Relaxed structures: MgB2

In MgB2, every Mg atom was replaced by Mn or W. Each began in the structure of MgB2, and the atoms and the lattice relaxed within its symmetry.

WB2 (P6/mmm), held on the lattice of MgB2, relaxed in PBEsol (GPAW):
{"group": "P6/mmm", "cell": {"a": 3.066, "c": 3.491}, "sites": [["B", "2d", "1/3", "2/3", 0.5], ["W", "1a", 0, 0, 0]]}
